Relaxed structures: Cd2SeTe

The amount of N in Cd2SeTe was varied, by putting it in place of one Se atom in cells of 28 and 16 atoms. In each cell the atoms and the lattice relaxed.

N substituting for Se in Cd2SeTe (R3m), 14.3% N, relaxed in PBEsol (Quantum ESPRESSO):
{"group": "R3", "cell": {"a": 11.524, "c": 21.797}, "sites": [["Cd", "3a", 0, 0, 0.2435], ["Cd", "3a", 0, 0, 0.7773], ["Cd", "9b", 0.0388, 0.1958, 0.906], ["Cd", "9b", 0.0513, 0.2427, 0.4226], ["Cd", "9b", 0.1428, 0.7135, 0.758], ["Cd", "9b", 0.1475, 0.7191, 0.2436], ["N", "3a", 0, 0, 0.8756], ["Se", "9b", 0.0543, 0.2485, 0.5424], ["Se", "9b", 0.1426, 0.7219, 0.8775], ["Te", "3a", 0, 0, 0.3729], ["Te", "9b", 0.0477, 0.2367, 0.0361], ["Te", "9b", 0.1503, 0.7091, 0.374]]}

N substituting for Se in Cd2SeTe (R3m), 25% N, relaxed in PBEsol (Quantum ESPRESSO):
{"group": "R3m", "cell": {"a": 8.542, "c": 21.85}, "sites": [["Cd", "3a", 0, 0, 0.2416], ["Cd", "3a", 0, 0, 0.7775], ["Cd", "9b", 0.0085, 0.5043, 0.7589], ["Cd", "9b", 0.1925, 0.3851, 0.572], ["N", "3a", 0, 0, 0.8758], ["Se", "9b", 0.1713, 0.3426, 0.2104], ["Te", "3a", 0, 0, 0.3714], ["Te", "9b", 0.0142, 0.5071, 0.37]]}
